Relaxed structures: Ti7NbN8

In Ti7NbN8, every Ti atom was replaced by Zr or Hf. Each began in the structure of Ti7NbN8, and the atoms and the lattice relaxed within its symmetry.

Ti7NbN8 (C2/m), relaxed in PBEsol (Quantum ESPRESSO):
{"group": "C2/m", "cell": {"a": 9.453, "b": 4.233, "c": 8.456, "beta": 116.55}, "sites": [["N", "2b", 0, 0.5, 0], ["N", "2d", 0, 0.5, 0.5], ["N", "4i", 0.0006, 0, 0.2556], ["N", "4i", 0.2444, 0.5, 0.8725], ["N", "4i", 0.2497, 0.5, 0.3745], ["Nb", "2a", 0, 0, 0], ["Ti", "2c", 0, 0, 0.5], ["Ti", "4i", 0.0006, 0.5, 0.2532], ["Ti", "4i", 0.2485, 0, 0.874], ["Ti", "4i", 0.2493, 0.5, 0.6245]]}

Ti7NbN8 (C2/m), relaxed in rSCAN (VASP):
{"group": "C2/m", "cell": {"a": 9.513, "b": 4.26, "c": 8.51, "beta": 116.56}, "sites": [["N", "2b", 0, 0.5, 0], ["N", "2d", 0, 0.5, 0.5], ["N", "4i", 0.0005, 0, 0.2557], ["N", "4i", 0.2441, 0.5, 0.8725], ["N", "4i", 0.2495, 0.5, 0.3744], ["Nb", "2a", 0, 0, 0], ["Ti", "2c", 0, 0, 0.5], ["Ti", "4i", 0.0006, 0.5, 0.2533], ["Ti", "4i", 0.2489, 0, 0.8746], ["Ti", "4i", 0.2495, 0.5, 0.625]]}

Zr7NbN8 (C2/m), relaxed in rSCAN (VASP):
{"group": "C2/m", "cell": {"a": 10.193, "b": 4.563, "c": 9.122, "beta": 116.64}, "sites": [["N", "2b", 0, 0.5, 0], ["N", "2d", 0, 0.5, 0.5], ["N", "4i", 0.0014, 0, 0.7502], ["N", "4i", 0.2492, 0.5, 0.8752], ["N", "4i", 0.2493, 0.5, 0.374], ["Nb", "2a", 0, 0, 0], ["Zr", "2c", 0, 0, 0.5], ["Zr", "4i", 0.0004, 0.5, 0.2466], ["Zr", "4i", 0.2485, 0, 0.372], ["Zr", "4i", 0.2488, 0.5, 0.1224]]}

Hf7NbN8 (C2/m), relaxed in rSCAN (VASP):
{"group": "C2/m", "cell": {"a": 10.054, "b": 4.499, "c": 8.999, "beta": 116.67}, "sites": [["Hf", "2c", 0, 0, 0.5], ["Hf", "4i", 0.0019, 0.5, 0.2455], ["Hf", "4i", 0.2487, 0, 0.3717], ["Hf", "4i", 0.2489, 0.5, 0.122], ["N", "2b", 0, 0.5, 0], ["N", "2d", 0, 0.5, 0.5], ["N", "4i", 0.0013, 0, 0.7461], ["N", "4i", 0.2443, 0.5, 0.8728], ["N", "4i", 0.2499, 0, 0.6255], ["Nb", "2a", 0, 0, 0]]}

Zr7NbN8 (C2/m), held on the lattice of Ti7NbN8, relaxed in PBEsol (Quantum ESPRESSO):
{"group": "C2/m", "cell": {"a": 9.453, "b": 4.232, "c": 8.455, "beta": 116.55}, "sites": [["N", "2b", 0, 0.5, 0], ["N", "2d", 0, 0.5, 0.5], ["N", "4i", 0.0011, 0, 0.752], ["N", "4i", 0.2477, 0, 0.1235], ["N", "4i", 0.2486, 0.5, 0.3741], ["Nb", "2a", 0, 0, 0], ["Zr", "2c", 0, 0, 0.5], ["Zr", "4i", 0.0015, 0.5, 0.7519], ["Zr", "4i", 0.249, 0, 0.3738], ["Zr", "4i", 0.2491, 0.5, 0.124]]}

Zr7NbN8 (C2/m), held on the lattice of Ti7NbN8, relaxed in rSCAN (VASP):
{"group": "C2/m", "cell": {"a": 9.513, "b": 4.259, "c": 8.51, "beta": 116.56}, "sites": [["N", "2b", 0, 0.5, 0], ["N", "2d", 0, 0.5, 0.5], ["N", "4i", 0.0013, 0, 0.7516], ["N", "4i", 0.2485, 0, 0.1238], ["N", "4i", 0.2488, 0.5, 0.3741], ["Nb", "2a", 0, 0, 0], ["Zr", "2c", 0, 0, 0.5], ["Zr", "4i", 0.0012, 0.5, 0.752], ["Zr", "4i", 0.2488, 0, 0.3735], ["Zr", "4i", 0.249, 0.5, 0.1237]]}
